Relaxed structures: Na2HgO2

In Na2HgO2, one Na atom in 10 was replaced by Li, Zn or Cd. All runs used one cell of 25 atoms, in which the atoms and the lattice relaxed.

Li substituting for Na in Na2HgO2 (I4/mmm), 1 in 10, relaxed in PBE (VASP):
{"group": "I4", "cell": {"a": 7.689, "c": 13.414}, "sites": [["Hg", "2a", 0, 0, 0.2078], ["Hg", "8c", 0.0973, 0.7055, 0.6985], ["Li", "2a", 0, 0, 0.5129], ["Na", "2a", 0, 0, 0.8778], ["Na", "8c", 0.0991, 0.6999, 0.3767], ["Na", "8c", 0.1026, 0.6987, 0.0238], ["O", "2a", 0, 0, 0.0577], ["O", "2a", 0, 0, 0.3586], ["O", "8c", 0.095, 0.7106, 0.5488], ["O", "8c", 0.0998, 0.7008, 0.8484]]}

Zn substituting for Na in Na2HgO2 (I4/mmm), 1 in 10, relaxed in PBE (VASP):
{"group": "I4", "cell": {"a": 7.643, "c": 13.569}, "sites": [["Hg", "2a", 0, 0, 0.8084], ["Hg", "8c", 0.0961, 0.705, 0.2994], ["Na", "2a", 0, 0, 0.4763], ["Na", "8c", 0.0986, 0.6996, 0.9743], ["Na", "8c", 0.1055, 0.7032, 0.6231], ["O", "2a", 0, 0, 0.6537], ["O", "2a", 0, 0, 0.9658], ["O", "8c", 0.0842, 0.7306, 0.1488], ["O", "8c", 0.1, 0.7001, 0.4488], ["Zn", "2a", 0, 0, 0.1183]]}

Cd substituting for Na in Na2HgO2 (I4/mmm), 1 in 10, relaxed in PBE (VASP):
{"group": "I4", "cell": {"a": 7.715, "c": 13.697}, "sites": [["Cd", "2a", 0, 0, 0.1226], ["Hg", "2a", 0, 0, 0.8017], ["Hg", "8c", 0.0994, 0.6997, 0.3013], ["Na", "2a", 0, 0, 0.4759], ["Na", "8c", 0.0992, 0.7021, 0.6232], ["Na", "8c", 0.1004, 0.698, 0.9737], ["O", "2a", 0, 0, 0.6513], ["O", "2a", 0, 0, 0.9533], ["O", "8c", 0.0931, 0.7121, 0.1509], ["O", "8c", 0.1006, 0.6999, 0.4496]]}
